Relaxed structures from a DFT study of P on N's site in Si2ON2 (Cmc21)

They can include metastable forms and reference structures, such as a clean host or a free molecule. Learned potentials proposed many of the starting structures, and made any amorphous part.

A periodic cell (N63O32PSi64, charge +2), relaxed in r2SCAN:
160
Lattice="-8.8846 0 9.712 8.8846 0 9.712 -8.8846 11.0019 0" pbc="T T T"
N -6.398 7.607 0.73
Si -7.383 9.902 2.207
Si -2.884 1.951 2.439
Si -1.618 4.697 2.42
Si -5.986 7.403 2.392
O -4.432 7.115 2.657
O -8.87 10.046 2.712
P 1.067 1.666 3.03
N -6.958 6.216 3.147
N -6.383 8.962 3.148
N -1.953 0.72 3.24
N -2.522 3.458 3.189
Si -6.025 3.598 4.817
Si -7.34 6.348 4.822
Si -1.572 6.343 4.844
Si -1.683 0.839 4.945
Si -2.915 3.616 4.86
Si -6.039 9.113 4.855
Si 1.394 0.918 5.093
O -4.475 3.994 5.087
O -8.909 6.671 5.081
O -4.463 9.423 5.061
O -0.161 1.142 5.498
N -6.985 4.83 5.55
N -6.359 2.066 5.551
N -2.622 2.093 5.617
N -1.944 4.832 5.6
N -6.41 7.594 5.575
N -2.491 7.59 5.6
N -10.896 10.307 5.626
N -6.994 10.347 5.585
N 2.494 2.072 5.689
Si -6.012 1.931 7.22
Si -7.344 4.689 7.217
Si -6.014 7.427 7.248
Si -2.906 1.941 7.303
Si -1.577 4.685 7.272
Si 1.563 4.665 7.28
Si -11.762 7.42 7.281
Si -2.87 7.435 7.272
Si -10.477 10.174 7.286
Si -7.332 10.163 7.293
Si -1.573 10.176 7.275
Si 2.893 1.924 7.354
O -8.902 4.337 7.495
O -0.006 4.348 7.523
O -4.445 7.094 7.491
O -8.903 9.837 7.528
O -4.468 1.601 7.58
O 4.459 1.587 7.558
N -6.964 0.683 7.943
N -6.374 3.466 7.94
N -1.969 0.688 8.029
N 1.936 0.674 8.037
N -2.509 3.452 8.031
N 2.514 3.451 8.048
N -10.824 6.187 8.028
N -6.956 6.187 7.99
N -1.935 6.2 8.026
N 1.931 6.189 8.009
N -11.395 8.929 8.035
N -6.373 8.935 8.013
N -2.505 8.946 8.035
Si -7.31 0.853 9.593
Si -5.963 3.627 9.582
Si -14.846 9.066 9.621
Si -1.573 0.836 9.691
Si 1.561 0.824 9.712
Si 7.323 0.852 9.701
Si -11.757 3.585 9.712
Si -2.845 3.606 9.701
Si 2.872 3.59 9.721
Si -10.456 6.336 9.699
Si -7.313 6.331 9.662
Si 1.564 6.339 9.682
Si -1.562 6.351 9.695
Si -11.735 9.091 9.704
Si -6.004 9.078 9.692
Si -2.866 9.095 9.707
O -8.858 1.183 9.907
O -13.315 9.435 9.947
O -0.006 1.164 9.95
O 4.443 3.9 9.978
O -4.421 3.964 9.951
O -8.877 6.64 9.955
O 0.007 6.702 9.95
O -4.437 9.417 9.964
N -6.235 2.051 10.253
N -2.498 2.084 10.448
N 2.495 2.07 10.449
N -6.945 4.787 10.408
N -6.361 7.543 10.426
N -15.828 10.325 10.37
N -6.952 10.304 10.442
N 6.412 2.083 10.481
N -10.838 4.833 10.457
N -1.918 4.839 10.454
N 1.943 4.844 10.45
N -11.376 7.582 10.456
N -2.484 7.588 10.459
N -10.827 10.337 10.461
N -1.922 10.341 10.476
Si -5.837 1.903 11.877
Si -2.784 1.92 12.122
Si 2.865 1.92 12.119
Si -7.369 4.684 12.057
Si -1.558 4.687 12.125
Si 1.57 4.684 12.119
Si -11.74 7.447 12.127
Si -5.99 7.404 12.098
Si -2.851 7.431 12.125
Si -10.443 10.175 12.129
Si -7.32 10.157 12.112
Si -1.637 10.233 12.16
O -4.386 1.527 12.376
O 4.437 1.589 12.371
O -8.914 4.378 12.37
O 0.006 4.356 12.386
O -4.421 7.118 12.373
O -8.884 9.818 12.373
N -1.895 0.689 12.891
N 1.931 0.673 12.859
N -6.577 3.223 12.863
N -2.489 3.434 12.867
N 2.505 3.444 12.857
N -6.865 6.103 12.865
N -10.837 6.204 12.886
N -1.943 6.186 12.883
N -6.41 8.894 12.854
N -2.459 8.936 12.898
N -11.396 8.956 12.882
Si 1.571 0.826 14.529
Si -2.873 3.575 14.538
Si -7.304 6.303 14.532
Si -6.036 9.059 14.519
Si -1.559 0.837 14.573
Si -6.044 3.533 14.596
O -4.479 3.88 14.639
Si -1.596 6.332 14.56
Si -11.762 9.097 14.556
Si -2.899 9.065 14.567
O -8.87 6.65 14.745
O 0.009 1.172 14.829
O -4.47 9.398 14.752
N -2.518 2.073 15.311
N -6.963 4.787 15.297
N -1.986 4.824 15.312
N -6.374 7.541 15.279
N -2.53 7.561 15.315
N -10.835 10.333 15.317
N -6.967 10.299 15.264
Si -7.329 10.16 16.929
Si -2.86 1.924 16.994
Si -1.59 4.674 16.984
Si -6.012 7.407 16.951
O -4.449 7.085 17.24
O -8.887 9.824 17.23
N -1.924 0.689 17.744
N -2.508 3.435 17.749
N -6.371 8.935 17.687

A periodic cell (N63O32PSi64, charge -2), relaxed in r2SCAN:
160
Lattice="-8.8846 0 9.712 8.8846 0 9.712 -8.8846 11.0019 0" pbc="T T T"
Si -2.879 3.574 0.011
N -6.445 7.626 0.759
Si -2.89 1.923 2.437
Si -1.613 4.687 2.438
Si -6.039 7.48 2.423
Si -7.282 10.325 2.592
O -4.464 7.145 2.663
O -8.877 9.897 2.658
N -1.988 0.673 3.187
N -2.516 3.431 3.197
N -6.937 6.215 3.16
N -6.4 8.96 3.219
Si 1.609 0.728 4.678
Si -6.023 3.586 4.836
Si -7.345 6.344 4.821
Si -1.567 0.827 4.852
Si -2.874 3.573 4.882
Si -1.568 6.308 4.88
Si -11.747 9.084 4.854
Si -5.986 9.057 4.876
O 0.024 1.105 4.979
O -4.453 3.92 5.096
O -8.918 6.652 5.085
O -4.415 9.283 5.186
N -6.996 4.822 5.548
N 2.41 2.046 5.557
N -6.351 2.058 5.564
N -2.487 2.063 5.628
N -1.951 4.807 5.641
N -6.409 7.551 5.605
N -2.452 7.566 5.635
N -10.82 10.316 5.607
N -6.896 10.305 5.614
Si 2.84 1.914 7.214
Si -7.401 4.706 7.207
Si -6.035 1.94 7.254
Si -2.855 1.949 7.326
Si -1.594 4.63 7.338
Si 1.577 4.683 7.255
Si -11.786 7.445 7.293
Si -6.019 7.421 7.269
Si -2.861 7.411 7.296
Si -10.456 10.17 7.283
Si -7.305 10.181 7.266
Si -1.578 10.185 7.287
O 4.42 1.592 7.474
O -4.456 1.661 7.518
O -8.965 4.426 7.496
O 0.01 4.374 7.506
O -4.445 7.109 7.511
O -8.878 9.839 7.503
N -6.568 3.425 7.916
N -6.933 0.696 8.047
N -1.95 0.659 8.032
N 1.949 0.682 8.022
N 2.506 3.434 8.002
N -6.977 6.196 8.003
N 1.926 6.203 8.029
N -11.386 8.937 8.049
N -6.381 8.936 8.026
N -2.486 8.929 8.044
N -2.442 3.391 8.12
N -10.903 6.19 8.062
N -1.963 6.164 8.06
O -4.532 4.21 9.273
Si -6.054 3.717 9.519
Si -1.563 0.828 9.706
Si 1.585 0.831 9.689
Si 7.338 0.84 9.728
Si -7.26 0.918 9.739
Si 2.866 3.583 9.678
Si -10.497 6.345 9.721
Si -1.62 6.277 9.738
Si -7.347 6.373 9.678
Si 1.549 6.352 9.704
Si -11.759 9.098 9.728
Si -5.998 9.094 9.692
Si -2.849 9.079 9.715
Si -14.932 9.159 9.764
O 0.02 1.127 9.927
Si -3.111 3.568 9.857
O -8.921 6.694 9.924
O -13.337 9.409 9.949
O -4.425 9.408 9.946
O -8.862 1.201 9.966
O 4.435 3.89 9.961
O -0.033 6.597 9.966
N -6.327 2.223 10.332
N -2.47 2.034 10.443
N 2.49 2.083 10.448
N 1.98 4.848 10.439
N -6.979 4.873 10.424
N -6.4 7.594 10.445
N 6.389 2.071 10.481
N -10.858 4.832 10.475
N -2.056 4.815 10.52
N -11.407 7.58 10.486
N -2.494 7.574 10.475
N -10.792 10.303 10.464
N -6.904 10.337 10.455
N -1.929 10.326 10.469
N -15.792 10.442 10.57
O -4.183 3.323 11.426
Si -5.488 2.404 11.852
Si -2.901 1.915 12.142
Si 2.845 1.935 12.123
Si -7.351 4.707 12.099
Si 1.594 4.708 12.107
Si -6.02 7.44 12.12
Si -2.871 7.412 12.142
Si -10.408 10.185 12.143
Si -7.301 10.17 12.121
Si -1.568 10.176 12.145
Si -1.579 4.649 12.158
Si -11.767 7.451 12.161
O 0.025 4.432 12.313
O -8.845 9.739 12.341
O 4.417 1.603 12.369
O -8.922 4.394 12.36
O -4.451 7.108 12.368
P -4.645 0.756 12.832
N -6.477 3.454 12.849
N -1.719 0.711 12.868
N 1.915 0.689 12.878
N 2.5 3.453 12.87
N -10.867 6.186 12.919
N -6.967 6.219 12.867
N -1.974 6.169 12.913
N -11.357 8.946 12.915
N -2.489 8.925 12.896
N -6.349 8.954 12.884
N -2.265 3.344 13.001
Si -6.04 3.527 14.502
Si -1.522 0.841 14.553
Si 1.583 0.826 14.562
Si -2.852 3.531 14.564
Si -7.297 6.324 14.554
Si -1.614 6.321 14.579
Si -11.724 9.075 14.587
Si -6.006 9.087 14.563
O -4.45 3.827 14.729
O -8.874 6.622 14.806
O -4.435 9.415 14.809
O 0.039 1.151 14.913
N -6.907 4.817 15.298
N -2.033 4.841 15.349
N -6.398 7.587 15.325
N -2.517 7.579 15.335
N -10.82 10.332 15.328
N -6.924 10.324 15.326
N -2.446 2.059 15.362
Si -2.88 1.908 16.999
Si -1.659 4.692 17.002
Si -6.048 7.463 17.012
Si -7.318 10.204 17.004
O -4.476 7.142 17.246
O -8.889 9.87 17.239
N -1.955 0.681 17.779
N -2.529 3.424 17.766
N -6.418 8.968 17.788

A periodic cell (N63O32PSi64, charge -3, atomic moments summing to 0.5 μB), relaxed in r2SCAN:
160
Lattice="-8.8846 0 9.712 8.8846 0 9.712 -8.8846 11.0019 0" pbc="T T T"
Si -2.874 3.566 0.043
N -6.423 7.601 0.756
Si -6.062 7.55 2.441
Si -2.878 1.914 2.472
Si -1.616 4.686 2.467
Si -10.419 10.174 2.466
Si -7.291 10.511 2.528
O -4.482 7.177 2.684
O -8.863 9.877 2.687
N -1.972 0.672 3.228
N -2.514 3.428 3.227
N -6.944 6.249 3.175
N -6.41 9.045 3.208
Si 1.615 0.729 4.753
Si -7.341 6.362 4.838
Si -1.554 0.826 4.897
Si -6.023 3.592 4.86
Si -2.876 3.569 4.911
Si -1.575 6.308 4.905
Si -11.741 9.081 4.881
Si -6.013 9.099 4.87
Si -2.856 9.078 4.899
O 0.016 1.113 5.109
O -4.453 3.926 5.121
O -8.918 6.646 5.117
O -4.428 9.282 5.206
N -6.35 2.06 5.579
N 2.416 2.061 5.638
N -6.991 4.834 5.563
N -6.414 7.572 5.616
N -10.821 10.309 5.644
N -2.501 2.059 5.657
N -1.954 4.806 5.669
N -2.453 7.57 5.662
N -6.903 10.296 5.698
Si -7.393 4.71 7.223
Si -6.043 1.934 7.274
Si 2.845 1.918 7.271
Si 1.576 4.668 7.277
Si -11.779 7.433 7.316
Si -6.021 7.432 7.279
Si -2.862 7.411 7.323
Si -10.453 10.166 7.318
Si -7.304 10.175 7.327
Si -1.572 10.177 7.311
Si -2.861 1.945 7.356
Si -1.598 4.625 7.366
O 4.428 1.596 7.531
O -4.461 1.659 7.541
O -8.957 4.422 7.511
O 0.006 4.366 7.531
O -4.448 7.112 7.527
O -8.881 9.84 7.581
N -6.556 3.431 7.924
N -6.945 0.694 8.044
N -6.973 6.198 8.021
N 1.926 6.19 8.041
N -1.957 0.655 8.065
N 1.96 0.679 8.077
N -2.445 3.387 8.149
N 2.506 3.437 8.052
N -10.891 6.184 8.09
N -1.967 6.16 8.087
N -11.381 8.923 8.073
N -6.381 8.925 8.076
N -2.482 8.925 8.075
O -4.527 4.23 9.296
Si -6.041 3.701 9.532
Si -1.562 0.824 9.737
Si 1.59 0.826 9.735
Si 7.347 0.838 9.75
Si 2.868 3.583 9.72
Si 1.557 6.344 9.719
Si -7.336 6.359 9.7
Si -14.923 9.117 9.722
Si -5.99 9.08 9.732
Si -2.838 9.081 9.748
Si -7.26 0.881 9.77
Si -10.489 6.339 9.751
Si -1.618 6.272 9.765
Si -11.753 9.088 9.752
O -8.863 1.224 9.939
Si -3.122 3.563 9.896
O -13.331 9.381 9.946
O 0.023 1.115 9.968
O 4.44 3.886 9.999
O -0.029 6.583 9.98
O -8.911 6.683 9.95
O -4.418 9.398 9.985
N -6.295 2.198 10.315
N -6.977 4.852 10.439
N -15.829 10.346 10.448
N -2.46 2.035 10.472
N 2.494 2.081 10.488
N 6.391 2.064 10.513
N -10.856 4.827 10.503
N 1.978 4.845 10.468
N -11.397 7.573 10.515
N -6.391 7.577 10.477
N -2.484 7.572 10.504
N -10.791 10.296 10.491
N -6.897 10.327 10.492
N -1.924 10.33 10.501
N -2.058 4.812 10.55
O -4.197 3.297 11.441
Si -5.514 2.352 11.867
Si -7.344 4.683 12.117
Si 1.598 4.73 12.137
Si -6.014 7.425 12.149
Si -2.918 1.909 12.167
Si 2.851 1.94 12.16
Si -1.576 4.646 12.187
Si -2.862 7.415 12.172
Si -11.782 7.454 12.188
Si -10.408 10.184 12.172
Si -7.298 10.164 12.153
O 0.03 4.437 12.345
O 4.423 1.605 12.407
O -8.923 4.4 12.384
O -4.443 7.103 12.398
O -8.843 9.734 12.369
N -1.708 0.712 12.892
N 1.918 0.688 12.903
P -4.628 0.76 12.896
N -6.48 3.429 12.873
N 2.502 3.465 12.894
N -10.884 6.183 12.947
N -6.962 6.198 12.883
N -1.971 6.167 12.941
N -11.354 8.944 12.943
N -6.345 8.943 12.905
N -2.486 8.928 12.923
N -2.269 3.344 13.024
Si -6.039 3.503 14.53
Si -1.526 0.837 14.578
Si 1.582 0.822 14.588
Si -2.857 3.527 14.587
Si -7.299 6.302 14.566
Si -1.611 6.316 14.606
Si -6.004 9.074 14.584
O -4.451 3.836 14.755
O -8.875 6.614 14.817
O -4.433 9.403 14.833
O 0.038 1.143 14.941
N -6.912 4.802 15.318
N -6.387 7.56 15.32
N -6.927 10.313 15.335
N -2.443 2.059 15.393
N -2.033 4.836 15.376
N -2.512 7.574 15.36
N -10.827 10.33 15.354
Si -2.876 1.903 17.03
Si -1.652 4.685 17.028
Si -6.035 7.43 17.003
Si -7.309 10.194 17.02
O -4.465 7.097 17.25
O -8.883 9.848 17.247
N -6.383 8.939 17.744
N -1.957 0.67 17.802
N -2.521 3.419 17.799

A periodic cell (N63O32PSi64, charge -1, atomic moments summing to 0.4 μB), relaxed in r2SCAN:
160
Lattice="-8.8846 0 9.712 8.8846 0 9.712 -8.8846 11.0019 0" pbc="T T T"
Si -2.863 3.547 0.009
N -6.407 7.593 0.765
Si -2.874 1.85 2.432
Si -1.556 4.627 2.43
Si -6.038 7.461 2.441
Si -7.54 10.047 2.362
O -9.045 9.434 2.482
O -4.466 7.129 2.689
P 1.035 1.051 3.098
N -2.038 0.565 3.169
N -2.464 3.371 3.172
N -6.961 6.215 3.188
N -6.445 8.978 3.187
Si -2.847 3.499 4.846
Si -1.367 0.767 4.869
Si -6.002 3.596 4.859
Si -1.594 6.287 4.854
Si -7.325 6.358 4.861
Si -2.889 9.05 4.85
Si -11.771 9.065 4.872
Si -6.057 9.132 4.862
O -4.42 3.878 5.086
O -8.904 6.654 5.101
O -4.461 9.398 5.065
Si 1.393 0.917 5.175
N -2.488 1.991 5.57
N -6.405 2.09 5.609
N -1.936 4.77 5.601
N -6.923 4.851 5.606
N -2.532 7.53 5.598
N -6.416 7.609 5.616
N -10.782 10.249 5.616
N 2.537 2.115 5.681
N -6.933 10.352 5.683
O -0.037 1.194 5.921
Si -2.849 1.875 7.243
Si -6.005 1.936 7.275
Si 2.898 1.953 7.343
Si -1.567 4.635 7.274
Si -7.306 4.693 7.273
Si 1.581 4.683 7.292
Si -11.763 7.398 7.285
Si -6.029 7.442 7.285
Si -2.887 7.385 7.274
Si -10.439 10.143 7.288
Si -1.577 10.142 7.28
Si -7.315 10.181 7.343
O -4.437 1.606 7.501
O -8.872 4.344 7.525
O 0.012 4.356 7.535
O -4.463 7.079 7.519
O 4.46 1.605 7.593
O -8.875 9.82 7.626
N -6.933 0.694 8.028
N -2.469 3.382 8.028
N -6.36 3.465 8.007
N -1.964 6.144 8.032
N -10.84 6.154 8.042
N -6.962 6.204 8.036
N 1.933 6.2 8.046
N -11.377 8.896 8.046
N -2.508 8.894 8.023
N -1.989 0.627 8.058
N 1.976 0.693 8.085
N 2.513 3.465 8.076
N -6.376 8.938 8.065
Si -7.306 0.846 9.705
Si -1.592 0.795 9.711
Si 1.562 0.846 9.737
Si 7.302 0.798 9.702
Si -2.856 3.548 9.695
Si -5.99 3.616 9.676
Si 2.872 3.604 9.744
Si -10.47 6.301 9.715
Si -7.328 6.344 9.711
Si -1.586 6.301 9.707
Si 1.561 6.347 9.718
Si -2.887 9.043 9.695
Si -14.905 9.094 9.707
Si -11.759 9.054 9.712
Si -6.026 9.087 9.733
O -8.893 1.159 9.877
O -4.417 3.94 9.925
O -0.017 6.652 9.947
O -0.02 1.139 9.965
O 4.453 3.902 9.978
O -8.903 6.652 9.959
O -13.329 9.401 9.958
O -4.451 9.381 9.966
N -6.331 2.1 10.396
N -15.866 10.311 10.442
N -1.978 10.29 10.428
N -2.517 2.04 10.47
N 6.371 2.031 10.46
N 2.468 2.099 10.491
N -10.809 4.784 10.467
N -6.927 4.841 10.458
N -1.926 4.783 10.461
N 1.948 4.849 10.486
N -11.411 7.534 10.469
N -2.534 7.529 10.46
N -6.422 7.588 10.481
N -10.825 10.284 10.477
N -6.938 10.338 10.489
Si -2.876 1.893 12.145
Si -5.998 1.991 12.098
Si -1.579 4.648 12.139
Si -7.287 4.703 12.14
Si -11.766 7.394 12.144
Si -6.04 7.433 12.149
Si -2.921 7.373 12.137
Si -10.452 10.145 12.146
Si -1.669 10.082 12.115
Si 2.852 1.947 12.156
Si 1.565 4.699 12.154
Si -7.308 10.187 12.158
O -4.449 1.564 12.402
O 4.416 1.625 12.387
O -8.856 4.345 12.386
O -0.003 4.349 12.396
O -4.489 7.013 12.365
O -8.876 9.834 12.401
N -1.947 0.653 12.899
N 1.92 0.704 12.904
N -2.498 3.403 12.9
N -6.258 3.542 12.877
N 2.492 3.462 12.905
N -10.848 6.139 12.891
N -7 6.227 12.898
N -1.969 6.151 12.893
N -11.373 8.899 12.897
N -2.626 8.883 12.894
N -6.36 8.955 12.904
Si -1.586 0.798 14.574
Si 1.559 0.842 14.577
Si -5.984 3.596 14.58
Si -2.86 3.557 14.576
Si -7.336 6.338 14.577
Si -1.589 6.309 14.565
Si -6.014 9.091 14.584
O -0.019 1.143 14.828
O -8.913 6.641 14.831
O -4.414 3.917 14.861
O -4.452 9.405 14.881
N -2.515 2.038 15.325
N -6.931 4.835 15.329
N -1.917 4.788 15.321
N -2.534 7.529 15.32
N -6.409 7.581 15.327
N -10.834 10.282 15.318
N -6.951 10.332 15.323
Si -2.861 1.903 17.005
Si -1.564 4.653 16.998
Si -6.02 7.431 16.997
Si -7.314 10.185 16.998
O -4.454 7.083 17.249
O -8.884 9.834 17.235
N -1.949 0.648 17.736
N -6.377 8.944 17.743
N -2.479 3.41 17.757

A periodic cell (N63O32PSi64, charge +1, atomic moments summing to 0.6 μB), relaxed in r2SCAN:
160
Lattice="-8.8846 0 9.712 8.8846 0 9.712 -8.8846 11.0019 0" pbc="T T T"
N -6.376 7.579 0.73
Si -7.504 9.873 2.224
Si -2.818 1.908 2.435
Si -1.547 4.659 2.427
Si -5.982 7.408 2.401
O -9.031 9.443 2.486
O -4.421 7.1 2.67
P 1.415 0.879 3.027
N -6.413 8.934 3.145
N -1.824 0.66 3.197
N -2.464 3.414 3.193
N -6.939 6.2 3.155
Si -6.016 3.604 4.83
Si -7.323 6.358 4.825
Si -6.044 9.114 4.832
Si -1.633 0.811 4.923
Si -2.891 3.583 4.853
Si -1.586 6.324 4.857
O -4.466 9.439 5.042
O -4.452 3.96 5.073
O -8.894 6.685 5.074
Si 1.42 0.906 5.162
O -0.135 1.195 5.485
N -2.607 2.049 5.594
N -6.375 2.085 5.576
N -6.961 4.844 5.566
N -1.942 4.808 5.608
N -6.397 7.603 5.583
N -2.526 7.568 5.594
N -10.853 10.283 5.616
N -6.97 10.339 5.636
N 2.496 2.122 5.651
Si -6.021 1.946 7.249
Si -7.325 4.706 7.236
Si -2.899 1.921 7.289
Si 2.914 1.952 7.32
Si -1.565 4.667 7.279
Si 1.577 4.683 7.271
Si -11.762 7.407 7.281
Si -6.016 7.44 7.256
Si -2.876 7.419 7.271
Si -10.469 10.161 7.292
Si -7.32 10.169 7.32
Si -1.565 10.164 7.276
O 4.472 1.586 7.541
O 0.01 4.339 7.519
O -8.881 4.353 7.515
O -4.451 7.102 7.513
O -4.466 1.607 7.56
O -8.892 9.854 7.556
N -6.958 0.7 7.989
N -1.97 0.674 8.034
N 1.946 0.705 8.027
N -2.49 3.425 8.033
N -6.368 3.481 7.964
N 2.529 3.463 8.041
N -10.832 6.173 8.035
N -6.959 6.212 8.002
N -1.944 6.181 8.029
N 1.932 6.199 8.016
N -11.384 8.914 8.038
N -6.377 8.941 8.032
N -2.504 8.93 8.028
Si -5.99 3.65 9.617
Si -14.858 9.061 9.641
Si -7.289 0.831 9.659
Si -1.568 0.83 9.699
Si 7.328 0.825 9.71
Si 1.576 0.853 9.707
Si -11.733 3.579 9.718
Si -2.851 3.591 9.704
Si 2.892 3.6 9.716
Si -10.455 6.326 9.705
Si -1.572 6.34 9.704
Si 1.566 6.338 9.689
Si -7.321 6.358 9.676
Si -11.737 9.075 9.71
Si -6.018 9.093 9.705
Si -2.885 9.079 9.695
O 0.003 1.177 9.94
O -4.425 3.951 9.931
O -8.887 6.674 9.94
O 0 6.678 9.948
O -13.31 9.414 9.947
O -4.45 9.415 9.948
O -8.857 1.141 9.979
O 4.465 3.909 9.974
N -6.316 2.112 10.344
N -6.935 4.845 10.424
N -6.397 7.587 10.446
N -15.856 10.269 10.357
N -6.946 10.338 10.447
N -2.493 2.075 10.458
N 2.53 2.078 10.454
N 6.424 2.071 10.475
N -10.803 4.816 10.468
N -1.924 4.826 10.461
N 1.947 4.835 10.451
N -11.378 7.564 10.465
N -2.515 7.572 10.461
N -10.812 10.32 10.459
N -1.99 10.338 10.462
Si -5.874 2.12 11.988
Si -2.824 1.923 12.132
Si 2.913 1.926 12.127
Si -7.306 4.731 12.1
Si -1.561 4.68 12.135
Si 1.581 4.68 12.123
Si -11.728 7.418 12.137
Si -6.032 7.442 12.118
Si -2.912 7.402 12.13
Si -1.647 10.101 12.124
Si -10.439 10.17 12.132
Si -7.3 10.192 12.123
O -4.416 1.58 12.374
O 4.49 1.573 12.389
O -8.853 4.311 12.373
O 0.011 4.355 12.387
O -4.477 7.042 12.361
O -8.867 9.857 12.38
N -6.276 3.552 12.843
N -1.931 0.677 12.89
N 1.96 0.7 12.873
N -2.488 3.432 12.89
N 2.527 3.444 12.865
N -10.811 6.168 12.89
N -7.002 6.236 12.865
N -1.954 6.186 12.885
N -11.368 8.931 12.887
N -2.628 8.932 12.894
N -6.362 8.957 12.872
Si 1.576 0.843 14.542
Si -7.34 6.344 14.547
Si -1.563 0.822 14.565
Si -5.992 3.616 14.557
Si -2.848 3.574 14.568
Si -1.578 6.331 14.557
Si -11.77 9.084 14.553
Si -6.03 9.089 14.553
Si -2.918 9.057 14.581
O 0.005 1.164 14.796
O -4.423 3.892 14.831
O -8.904 6.66 14.831
O -4.471 9.41 14.861
N -2.488 2.063 15.32
N -6.943 4.834 15.3
N -1.929 4.817 15.315
N -6.397 7.571 15.289
N -2.521 7.551 15.317
N -10.833 10.316 15.317
N -6.961 10.329 15.291
Si -2.841 1.92 16.996
Si -1.57 4.67 16.99
Si -6.013 7.42 16.956
Si -7.316 10.176 16.962
O -4.45 7.075 17.227
O -8.879 9.827 17.231
N -1.912 0.68 17.747
N -6.355 8.941 17.692
N -2.486 3.428 17.755

A periodic cell (N31O16PSi32, charge -2), relaxed in r2SCAN:
80
Lattice="8.8846 -5.5009 0 -8.8846 -5.5009 0 0 -5.5009 -9.712" pbc="T T T"
Si 2.915 -12.939 -9.691
Si 1.623 -10.156 -9.682
Si 2.843 -7.343 -9.677
O -0.041 -15.312 -9.615
O 4.501 -12.672 -9.508
O -4.432 -12.58 -9.505
O 0.025 -9.927 -9.516
N 6.938 -11.739 -9.061
N -2.562 -14.503 -9.022
N 2.476 -14.418 -8.977
N -1.897 -11.761 -8.994
N -6.999 -11.618 -8.98
N -2.448 -9.002 -9.013
N 2.06 -11.647 -8.936
N 2.445 -8.851 -8.932
Si -1.638 -6.429 -7.368
Si -1.494 -11.911 -7.327
Si 1.688 -11.836 -7.268
Si -6.026 -9.271 -7.272
Si -2.837 -9.17 -7.339
Si 5.97 -9.165 -7.327
Si 2.79 -8.939 -7.258
O -0.085 -6.919 -7.273
Si 1.409 -6.132 -7.258
O 0.095 -12.155 -7.083
O -4.389 -9.508 -7.134
O 4.37 -9.213 -7.043
N -2.398 -13.168 -6.585
N 6.685 -10.512 -6.592
N -1.892 -10.401 -6.577
N -2.51 -7.68 -6.575
N 2.645 -13.067 -6.545
N 1.958 -10.275 -6.532
N 2.402 -7.423 -6.504
P 0.451 -4.291 -6.357
Si -1.548 -10.233 -4.904
Si 1.606 -10.149 -4.861
Si 6.058 -7.509 -4.925
Si -5.931 -7.423 -4.869
Si -2.803 -7.447 -4.905
Si 2.877 -7.339 -4.866
Si -1.321 -4.68 -4.919
O 4.487 -7.13 -4.7
O 0.018 -9.892 -4.611
O -4.361 -7.103 -4.57
Si 1.396 -4.559 -4.5
N -1.909 -11.752 -4.165
N -2.479 -8.992 -4.155
N 6.428 -9.009 -4.183
N -1.795 -6.26 -4.18
N 2.027 -11.656 -4.119
N 2.487 -8.868 -4.117
N -6.333 -8.874 -4.018
N 2.046 -6.11 -4.021
O -0.029 -4.431 -3.68
Si -2.82 -9.097 -2.48
Si 2.902 -9.051 -2.455
Si -1.469 -6.357 -2.494
Si 7.34 -6.381 -2.492
Si -7.269 -6.307 -2.454
Si -2.82 -3.649 -2.518
Si 1.639 -6.307 -2.374
Si 2.933 -3.528 -2.363
O 4.472 -9.415 -2.268
O 0.04 -12.149 -2.25
O -4.386 -9.364 -2.147
O 0.08 -6.7 -2.1
N -1.953 -10.382 -1.747
N 1.965 -10.288 -1.715
N -2.423 -7.604 -1.72
N 2.567 -7.56 -1.66
N 6.441 -7.643 -1.744
N -1.967 -4.899 -1.703
N -6.367 -7.523 -1.645
N 2.046 -4.802 -1.616
Si -2.865 -7.464 -0.051
Si -1.545 -4.751 -0.053
Si 7.283 -4.72 -0.068
Si -2.825 -2.003 -0.074
Si -7.332 -4.626 -0.044

A periodic cell (N31O16PSi32, charge -2), relaxed in r2SCAN:
80
Lattice="8.8846 -5.5009 0 -8.8846 -5.5009 0 0 -5.5009 -9.712" pbc="T T T"
Si -2.805 -12.94 -9.678
Si 7.385 -10.187 -9.697
Si -1.601 -10.139 -9.681
Si -2.851 -7.407 -9.701
O 0.075 -15.328 -9.563
O 4.482 -12.428 -9.575
O -4.388 -12.679 -9.502
O -0.011 -9.802 -9.494
N 2.691 -14.398 -9.096
N -6.928 -11.699 -9.035
N 1.942 -11.654 -8.982
N -2.55 -8.919 -8.959
N 2.522 -8.913 -8.971
N -2.405 -14.445 -8.922
N -1.901 -11.68 -8.947
N 6.971 -11.677 -8.938
O -4.437 -10.477 -7.584
Si -5.46 -9.094 -7.432
Si 1.48 -6.421 -7.38
Si -1.57 -11.784 -7.259
Si 1.622 -11.795 -7.283
Si -3.244 -9.21 -7.315
Si 6.103 -9.11 -7.254
Si 2.923 -9.042 -7.298
Si -1.587 -6.449 -7.257
O -0.043 -6.973 -7.165
O 4.502 -9.387 -7.053
O 0.025 -12.043 -7.016
P -7.463 -9.87 -6.775
N 2.618 -12.939 -6.564
N 1.954 -10.239 -6.557
N 2.536 -7.523 -6.558
N -2.42 -13.097 -6.508
N -2.022 -10.304 -6.515
N -2.529 -7.623 -6.496
N -1.868 -4.874 -6.485
Si -1.583 -10.157 -4.883
Si 1.579 -10.128 -4.886
Si -2.883 -7.455 -4.858
Si -5.997 -7.381 -4.906
Si 2.878 -7.359 -4.885
Si 6.031 -7.417 -4.857
Si -1.595 -4.703 -4.786
Si 1.47 -4.586 -4.709
O -0.001 -9.835 -4.632
O 4.459 -7.062 -4.631
O -4.436 -7.123 -4.514
O -0.091 -4.38 -4.236
N -1.924 -11.682 -4.098
N 1.972 -11.628 -4.123
N -6.407 -8.861 -4.065
N -2.486 -8.947 -4.067
N 2.494 -8.872 -4.129
N 6.344 -8.938 -4.098
N -1.98 -6.211 -4.061
N 1.966 -6.13 -4.098
Si 2.876 -9.022 -2.454
Si -7.271 -6.284 -2.453
Si -2.839 -9.088 -2.404
Si -1.569 -6.329 -2.404
Si 1.585 -6.28 -2.431
Si 7.346 -6.326 -2.431
Si -2.861 -3.567 -2.412
Si 2.899 -3.531 -2.424
O 0.042 -12.135 -2.208
O -4.421 -9.396 -2.167
O 4.444 -9.348 -2.197
O 0.016 -6.62 -2.179
N -1.929 -10.337 -1.652
N 1.978 -10.279 -1.714
N 6.446 -7.573 -1.667
N -6.338 -7.523 -1.694
N 2.523 -7.505 -1.715
N -1.972 -4.828 -1.652
N 1.953 -4.769 -1.676
N -2.436 -7.597 -1.636
Si 2.922 -7.36 -0.041
Si -7.206 -4.628 -0.016
Si 1.564 -4.64 -0.001
Si 2.916 -1.91 -0.026
